Relaxed structures: YScN2

The amount of C in YScN2 was varied, by putting it in place of one N atom (next to 2 Sc and 4 Y) in cells of 32, 16 and 8 atoms. In each cell the atoms and the lattice relaxed.

C substituting for N (next to 2 Sc and 4 Y) in YScN2 (C2/m), 6.25% C, spin-polarized, relaxed in PBEsol (VASP):
{"group": "P-1", "cell": {"a": 7.393, "b": 7.402, "c": 8.784, "alpha": 75.24, "beta": 65.12, "gamma": 72.73}, "sites": [["C", "1a", 0, 0, 0], ["N", "1h", 0.5, 0.5, 0.5], ["N", "2i", 0.0495, 0.445, 0.8226], ["N", "2i", 0.1257, 0.8753, 0.6224], ["N", "2i", 0.2009, 0.307, 0.4257], ["N", "2i", 0.2509, 0.7481, 0.2501], ["N", "2i", 0.3009, 0.1922, 0.0736], ["N", "2i", 0.3768, 0.6234, 0.8747], ["N", "2i", 0.4522, 0.057, 0.6748], ["Sc", "2i", 0.0324, 0.7135, 0.9044], ["Sc", "2i", 0.2183, 0.0344, 0.3449], ["Sc", "2i", 0.2815, 0.4666, 0.1555], ["Sc", "2i", 0.4678, 0.7855, 0.595], ["Y", "2i", 0.0963, 0.1552, 0.713], ["Y", "2i", 0.1561, 0.5965, 0.5323], ["Y", "2i", 0.3495, 0.9013, 0.9662], ["Y", "2i", 0.4046, 0.3453, 0.7823]]}

C substituting for N (next to 2 Sc and 4 Y) in YScN2 (C2/m), 25% C, spin-polarized, relaxed in PBEsol (VASP):
8
Lattice="0 -3.3179 0 -5.5346 -1.6589 0.0198 1.0267 0 -5.7194" pbc="T T T"
Y -0.542 -1.659 -4.938
N -2.049 -3.318 -4.17
Sc -3.51 -1.659 -3.529
N 0.513 -1.659 -2.86
Sc -0.997 -3.318 -2.171
N -2.459 -1.659 -1.53
Y -3.966 -3.318 -0.762
C 0 0 0
